Relaxed structures: NbFe2In

One point defect at a time was put into NbFe2In: In-on-Fe antisite; In-on-Nb antisite. The perfect cell has 32 atoms. Its lattice was held, and the atoms relaxed.

NbFe2In (Fm-3m), relaxed in PBEsol:
{"group": "Fm-3m", "cell": {"a": 6.053}, "sites": [["Fe", "8c", 0.25, 0.25, 0.25], ["In", "4b", 0, 0, 0.5], ["Nb", "4a", 0, 0, 0]]}

A neutral In-on-Fe antisite in NbFe2In (Fm-3m), 32-atom cell, spin-polarized, relaxed in PBEsol (doubtful):
{"group": "F-43m", "cell": {"a": 12.106}, "sites": [["Fe", "4b", 0, 0, 0.5], ["Fe", "4c", 0.25, 0.25, 0.25], ["Fe", "4d", 0.25, 0.25, 0.75], ["Fe", "24f", 0, 0, 0.2487], ["Fe", "24g", 0.0009, 0.25, 0.25], ["In", "4a", 0, 0, 0], ["In", "16e", 0.1235, 0.1235, 0.3765], ["In", "16e", 0.1294, 0.1294, 0.8706], ["Nb", "16e", 0.1241, 0.1241, 0.6241], ["Nb", "16e", 0.1309, 0.1309, 0.1309]]}

A neutral In-on-Nb antisite in NbFe2In (Fm-3m), 32-atom cell, relaxed in PBEsol:
{"group": "Fm-3m", "cell": {"a": 12.106}, "sites": [["Fe", "32f", 0.1248, 0.1248, 0.3752], ["Fe", "32f", 0.1267, 0.1267, 0.1267], ["In", "4a", 0, 0, 0], ["In", "8c", 0.25, 0.25, 0.25], ["In", "24e", 0, 0, 0.2507], ["Nb", "4b", 0, 0, 0.5], ["Nb", "24d", 0, 0.25, 0.25]]}
